Relaxed structures: TiSnS4

In TiSnS4, one Sn atom in 4 was replaced by Al or In. All runs used one cell of 24 atoms, in which the atoms and the lattice relaxed.

TiSnS4 (Pnc2), relaxed in r2SCAN (VASP):
{"group": "Pnc2", "cell": {"a": 6.206, "b": 5.602, "c": 7.137}, "sites": [["S", "4c", 0.19, 0.7418, 0.8936], ["S", "4c", 0.3404, 0.2474, 0.6074], ["Sn", "2a", 0, 0, 0.6486], ["Ti", "2b", 0.5, 0, 0.3494]]}

TiSnS4 (Pnc2), relaxed in PBEsol (GPAW):
{"group": "Pnc2", "cell": {"a": 6.172, "b": 5.492, "c": 7.129}, "sites": [["S", "4c", 0.1941, 0.2483, 0.8968], ["S", "4c", 0.3436, 0.748, 0.1049], ["Sn", "2a", 0, 0, 0.1481], ["Ti", "2b", 0.5, 0, 0.8486]]}

Al substituting for Sn in TiSnS4 (Pnc2), 1 in 4, relaxed in r2SCAN (VASP):
24
Lattice="-6.1704 5.482 0 6.1892 5.5033 0 -0.0094 -5.4927 -7.1021" pbc="T T T"
S 2.084 -1.365 -6.338
S -2.141 1.38 -6.336
S 4.096 1.376 -6.338
S 2.151 4.113 -6.336
Sn 0.002 0.073 -6.077
Sn 0.008 5.42 -6.077
Ti -3.173 2.709 -4.553
Ti 3.182 2.783 -4.553
S -1.08 -1.44 -4.259
S -5.1 1.429 -4.259
S 1.222 1.399 -4.304
S -1.213 4.093 -4.304
S -2.102 1.357 -2.8
S 2.111 4.136 -2.8
S -4.173 4.049 -2.732
S -1.988 6.925 -2.732
Sn 0.005 2.746 -2.536
Al 0.014 8.239 -2.532
Ti -3.081 5.487 -1.13
Ti 3.099 5.498 -1.003
S 5.052 4.129 -0.869
S 1.147 6.867 -0.869
S 1.179 1.355 -0.744
S -1.17 4.137 -0.744

Al substituting for Sn in TiSnS4 (Pnc2), 1 in 4, relaxed in PBEsol (GPAW):
24
Lattice="-6.1376 5.3899 0 6.1535 5.4078 0 -0.008 -5.3989 -7.0721" pbc="T T T"
S 2.085 -1.369 -6.329
S -2.141 1.392 -6.336
S 4.06 1.378 -6.329
S 2.149 4.007 -6.336
Sn 0.003 0.079 -6.054
Sn 0.005 5.32 -6.054
Ti -3.152 2.662 -4.539
Ti 3.16 2.736 -4.539
S 1.248 1.342 -4.261
S -1.24 4.057 -4.261
S -1.091 -1.376 -4.214
S -5.055 1.367 -4.214
S -2.099 1.301 -2.811
S 2.107 4.098 -2.811
S -4.144 4.007 -2.738
S -1.986 6.782 -2.738
Sn 0.004 2.699 -2.527
Al 0.012 8.098 -2.528
Ti -3.065 5.394 -1.115
Ti 3.081 5.403 -0.998
S 4.997 4.021 -0.855
S 1.164 6.785 -0.855
S 1.198 1.367 -0.712
S -1.19 4.032 -0.712

In substituting for Sn in TiSnS4 (Pnc2), 1 in 4, relaxed in r2SCAN (VASP):
24
Lattice="-6.2566 5.5494 0 6.2278 5.5166 0 0.0144 -5.533 -7.1899" pbc="T T T"
S 2.111 -1.39 -6.397
S -2.136 1.397 -6.434
S 4.131 1.374 -6.397
S 2.121 4.136 -6.434
Sn -0.018 0.01 -6.129
Sn 0.004 5.523 -6.129
Ti -3.14 2.746 -4.669
Ti 3.126 2.787 -4.669
S -1.19 -1.399 -4.372
S -5.052 1.415 -4.372
S 1.174 1.415 -4.363
S -1.188 4.118 -4.363
S -2.137 1.392 -2.822
S 2.122 4.141 -2.822
S -4.086 4.158 -2.829
S -2.185 6.924 -2.829
Sn -0.007 2.767 -2.544
In -0.022 8.3 -2.495
Ti -3.135 5.541 -1.142
Ti 3.107 5.525 -1.02
S 1.183 1.339 -0.779
S -1.197 4.194 -0.779
S 5.023 4.2 -0.745
S 1.19 6.85 -0.745

In substituting for Sn in TiSnS4 (Pnc2), 1 in 4, relaxed in PBEsol (GPAW):
24
Lattice="-6.2225 5.448 0 6.1915 5.4131 0 0.0155 -5.4305 -7.1576" pbc="T T T"
S 2.109 -1.391 -6.392
S -2.136 1.402 -6.427
S 4.098 1.373 -6.392
S 2.121 4.028 -6.427
Sn -0.017 0.015 -6.107
Sn 0.001 5.416 -6.107
Ti -3.128 2.705 -4.645
Ti 3.113 2.725 -4.645
S -1.208 -1.329 -4.319
S -4.999 1.347 -4.319
S 1.2 1.347 -4.317
S -1.216 4.084 -4.317
S -2.137 1.337 -2.834
S -4.055 4.105 -2.837
S 2.122 4.094 -2.834
S -2.183 6.773 -2.837
Sn -0.008 2.715 -2.54
In -0.023 8.146 -2.499
Ti -3.119 5.439 -1.116
Ti 3.088 5.422 -1.024
S 1.201 1.347 -0.753
S -1.216 4.083 -0.753
S 4.969 4.076 -0.726
S 1.207 6.767 -0.726
